Trigonal Co3Zn2Si from first principles

Co3Zn2Si was modelled from Co3Zn2Ge (P-3m1) by replacing Ge by Si.

We optimised the atoms and lattice with plane-wave r2SCAN in VASP, keeping the symmetry. We then ran RPA@r2SCAN (VASP) on the result. For comparison we relaxed it with PBEsol (VASP) and the machine-learned potential PET-OMat-S.

Computing times, on virtual CPUs of a shared AMD EPYC server
Method | k-points | One run
r2SCAN (VASP) | 11×11×7 | 4.6 min on 2 CPUs
PBEsol (VASP) | 11×11×7 | 1.9 min on 1 CPU
RPA@r2SCAN (VASP) | n/a | 92 min on 16 CPUs
PET-OMat-S | n/a | under 1 s on 1 CPU
One run is the wall time to compute the 6-atom cell from scratch, at fixed geometry with those k-points, plus any analysis of its bands, orbitals and charges, which differs between methods. The RPA's time for a cell covers about twenty starts of its program, on the primitive cell and several k-meshes, which count as one run.

The properties listed below are for a state with no moment on Co. The RPA's numerical error is about 5 meV per atom in a crystal with a clear gap and 15 in one without, or at times three times that, so it doesn't resolve smaller differences. Its formation energies count from magnetic elements whose own energies can be 0.1 to 0.2 eV per atom off. The density of states is a broadened average over interpolated bands, and can be 20% or more from the value at the Fermi level itself.

Property | Method and value
Formation energy (eV/atom) | r2SCAN gives −0.158, PBEsol gives −0.306, RPA@r2SCAN gives −0.158, PET-OMat-S gives −0.241
Volume per atom (Å³) | r2SCAN gives 10.96, PBEsol gives 10.90, PET-OMat-S gives 11.36
Bulk modulus (GPa) | PET-OMat-S gives 185
Density of states at E_F (states/eV per atom) | r2SCAN gives 0.35, PBEsol gives 0.40

It has no band gap in r2SCAN, and the states at the Fermi level are mainly Co d.

At 0 K, PET-OMat-S finds no imaginary vibration in a supercell of 48 atoms.

Trigonal, P-3m1 (No. 164), with a = 3.947 Å, c = 4.873 Å
Co 1a (0, 0, 0), 2d (1/3, 2/3, 0.350)
Zn 2d (2/3, 1/3, 0.154)
Si 1b (0, 0, 1/2)